Relaxed structures: PtNi3Ge2Si2

In PtNi3Ge2Si2, one Ni atom in 12 (10-fold site) was replaced by Al, Co or Zn. All runs used one cell of 32 atoms, in which the atoms and the lattice relaxed.

PtNi3Ge2Si2 (Amm2), relaxed in PBE:
{"group": "Amm2", "cell": {"a": 3.401, "b": 6.434, "c": 9.774}, "sites": [["Ge", "2a", 0, 0, 0.0755], ["Ge", "2a", 0, 0, 0.5889], ["Ni", "2a", 0, 0, 0.8317], ["Ni", "4e", 0.5, 0.2444, 0.6689], ["Pt", "2a", 0, 0, 0.3314], ["Si", "4e", 0.5, 0.2397, 0.9174]]}

Al substituting for Ni (10-fold site) in PtNi3Ge2Si2 (Amm2), 1 in 12, relaxed in PBE:
32
Lattice="-6.9001 0 0 3.45 -6.5038 0.099 0 -0.15 9.7695" pbc="T T T"
Si -1.725 -4.764 0.637
Si -5.175 -1.487 0.834
Si 1.725 -4.992 0.886
Si -1.725 -1.43 1.051
Ni -3.222 -6.233 1.727
Ni -0.228 -6.233 1.727
Pt -3.49 -3.302 1.682
Pt 0.04 -3.302 1.682
Al -1.725 -4.888 3.234
Ni -5.175 -1.594 3.228
Ni 1.725 -4.979 3.344
Ni -1.725 -2.126 3.419
Ge -3.202 -0.291 3.938
Ge -0.248 -0.291 3.938
Ge -3.661 -3.274 4.257
Ge 0.211 -3.274 4.257
Si 1.725 -4.984 5.768
Si -1.725 -4.943 5.782
Si -1.725 -1.896 5.794
Si -5.175 -1.744 5.757
Pt 0.001 -6.601 6.59
Pt 3.449 -6.601 6.59
Ni -3.491 -3.406 6.604
Ni 0.041 -3.406 6.604
Ni -1.725 -4.89 8.105
Ni -5.175 -1.755 8.14
Ni 1.725 -4.993 8.222
Ni -1.725 -1.793 8.157
Ge -3.477 -3.334 8.952
Ge 0.027 -3.334 8.952
Ge -3.43 -0.159 9.018
Ge -0.02 -0.159 9.018

Co substituting for Ni (10-fold site) in PtNi3Ge2Si2 (Amm2), 1 in 12, relaxed in PBE:
32
Lattice="-6.7833 0 0 3.3917 -6.4364 0.0062 0 -0.0092 9.7671" pbc="T T T"
Si 1.696 -4.888 0.813
Si -5.087 -1.534 0.801
Si -1.696 -1.548 0.801
Si -1.696 -4.891 0.865
Pt -3.403 -3.191 1.647
Pt 0.012 -3.191 1.647
Ni -3.375 -0.023 1.64
Ni -0.017 -0.023 1.64
Ni 1.696 -4.877 3.229
Ni -1.696 -1.55 3.245
Co -1.696 -4.876 3.251
Ni -5.087 -1.585 3.251
Ge -3.361 -6.419 4.024
Ge -0.031 -6.419 4.024
Ge -3.353 -3.252 4.142
Ge -0.039 -3.252 4.142
Si -1.696 -4.786 5.676
Si 1.696 -4.766 5.687
Si -5.087 -1.687 5.676
Si -1.696 -1.677 5.68
Ni -3.394 -3.222 6.532
Ni 0.002 -3.222 6.532
Pt -3.384 -0.013 6.537
Pt -0.008 -0.013 6.537
Ni -1.696 -4.799 8.12
Ni 1.696 -4.795 8.119
Ni -5.087 -1.652 8.109
Ni -1.696 -1.655 8.118
Ge -3.391 -3.225 8.904
Ge -0.001 -3.225 8.904
Ge -3.387 -6.435 9.039
Ge -0.005 -6.435 9.039

Zn substituting for Ni (10-fold site) in PtNi3Ge2Si2 (Amm2), 1 in 12, relaxed in PBE:
32
Lattice="-6.9098 0 0 3.4549 -6.4291 0.0003 0 -0.0005 9.7955" pbc="T T T"
Si -1.727 -4.879 0.66
Si 1.727 -4.889 0.803
Si -5.182 -1.516 0.824
Si -1.727 -1.541 0.829
Ni -3.44 -6.368 1.647
Ni -0.014 -6.368 1.647
Pt -3.448 -3.261 1.647
Pt -0.007 -3.261 1.647
Zn -1.727 -4.891 3.173
Ni -5.182 -1.49 3.221
Ni 1.727 -4.834 3.273
Ni -1.727 -1.716 3.255
Ge -3.308 -0.097 4.039
Ge -0.147 -0.097 4.039
Ge -3.584 -3.13 4.184
Ge 0.129 -3.13 4.184
Si 1.727 -4.764 5.719
Si -1.727 -4.725 5.744
Si -5.182 -1.65 5.75
Si -1.727 -1.705 5.74
Pt -3.443 -6.403 6.542
Pt -0.012 -6.403 6.542
Ni -3.46 -3.224 6.549
Ni 0.005 -3.224 6.549
Ni -1.727 -4.765 8.119
Ni -1.727 -1.657 8.145
Ni 1.727 -4.79 8.153
Ni -5.182 -1.631 8.163
Ge -3.468 -3.208 8.923
Ge 0.013 -3.208 8.923
Ge -3.435 -0.025 9.05
Ge -0.02 -0.025 9.05
